Relaxed structures: Ge3Si3N8

In Ge3Si3N8, one Si atom in 6 was replaced by Sb or Ce. All runs used one cell of 28 atoms, in which the atoms and the lattice relaxed.

Ge3Si3N8 (P-6), relaxed in LDA (CP2K):
{"group": "P-6", "cell": {"a": 7.755, "c": 2.964}, "sites": [["Ge", "3j", 0.169, 0.4, 0], ["N", "1c", "1/3", "2/3", 0], ["N", "1f", "2/3", "1/3", 0.5], ["N", "3j", 0.3439, 0.3063, 0], ["N", "3k", 0.0174, 0.3169, 0.5], ["Si", "3k", 0.4126, 0.2389, 0.5]]}

Sb substituting for Si in Ge3Si3N8 (P-6), 1 in 6, relaxed in r2SCAN (VASP):
28
Lattice="0 0 -6.1302 3.9472 -6.9289 0 -3.8624 -6.8795 0" pbc="T T T"
N 0.025 -4.673 -6.123
Si -0.127 -11.013 -4.598
N 0.266 -9.345 -4.598
Si 1.801 -8.56 -4.598
Sb -1.198 -7.926 -4.598
N 1.6 -6.809 -4.598
N -2.558 -4.906 -4.598
N 1.106 -2.349 -4.598
N -0.928 -11.419 -3.065
Ge 1.519 -5.75 -3.061
N 0.025 -4.673 -3.072
Ge 0.261 -2.852 -3.058
N 2.532 -8.97 -3.041
Ge -1.702 -5.263 -3.012
N -1.695 -7.075 -2.819
Si -0.203 -10.858 -1.533
N 0.019 -9.108 -1.533
Si 1.69 -8.527 -1.533
Si -1.439 -8.122 -1.533
N 1.575 -6.785 -1.533
N -2.541 -4.568 -1.533
N 1.175 -2.433 -1.533
N -1.695 -7.075 -0.246
Ge -1.702 -5.263 -0.054
N -0.928 -11.419 0
N 2.532 -8.97 -0.024
Ge 1.519 -5.75 -0.004
Ge 0.261 -2.852 -0.008

Sb substituting for Si in Ge3Si3N8 (P-6), 1 in 6, relaxed in PBEsol (VASP):
28
Lattice="0 0 -6.1321 3.951 -6.9381 0 -3.8651 -6.8881 0" pbc="T T T"
N 0.024 -4.678 -6.126
Si -0.142 -11.029 -4.599
N 0.271 -9.362 -4.599
Si 1.812 -8.582 -4.599
Sb -1.184 -7.924 -4.599
N 1.579 -6.827 -4.599
N -2.567 -4.908 -4.599
N 1.128 -2.363 -4.599
N -0.941 -11.443 -3.066
Ge 1.507 -5.768 -3.06
N 0.024 -4.678 -3.072
Ge 0.279 -2.859 -3.06
N 2.551 -8.987 -3.042
Ge -1.709 -5.253 -3.012
N -1.704 -7.068 -2.821
Si -0.223 -10.868 -1.533
N 0.021 -9.118 -1.533
Si 1.701 -8.553 -1.533
Si -1.429 -8.12 -1.533
N 1.571 -6.803 -1.533
N -2.547 -4.553 -1.533
N 1.199 -2.447 -1.533
N -1.704 -7.068 -0.245
Ge -1.709 -5.253 -0.054
N -0.941 -11.443 0
N 2.551 -8.987 -0.024
Ge 1.507 -5.768 -0.006
Ge 0.279 -2.859 -0.006

Sb substituting for Si in Ge3Si3N8 (P-6), 1 in 6, relaxed in LDA (CP2K):
28
Lattice="0 0 -6.0765 3.9053 -6.8667 0 -3.8284 -6.8218 0" pbc="T T T"
N 0.023 -4.636 -6.073
Si -0.145 -10.921 -4.557
N 0.267 -9.266 -4.557
Si 1.799 -8.495 -4.557
Sb -1.183 -7.835 -4.557
N 1.557 -6.753 -4.557
N -2.522 -4.84 -4.557
N 1.119 -2.364 -4.557
N -0.938 -11.338 -3.039
N 2.531 -8.901 -3.015
Ge 1.49 -5.711 -3.032
Ge -1.692 -5.195 -2.982
N 0.023 -4.636 -3.042
Ge 0.282 -2.841 -3.032
N -1.73 -6.987 -2.786
Si -0.228 -10.759 -1.519
N 0.01 -9.02 -1.519
Si 1.684 -8.469 -1.519
Si -1.435 -8.032 -1.519
N 1.542 -6.73 -1.519
N -2.509 -4.493 -1.519
N 1.187 -2.44 -1.519
N -1.73 -6.987 -0.252
Ge -1.692 -5.195 -0.056
N -0.938 -11.338 0
N 2.531 -8.901 -0.023
Ge 1.49 -5.711 -0.007
Ge 0.282 -2.841 -0.006
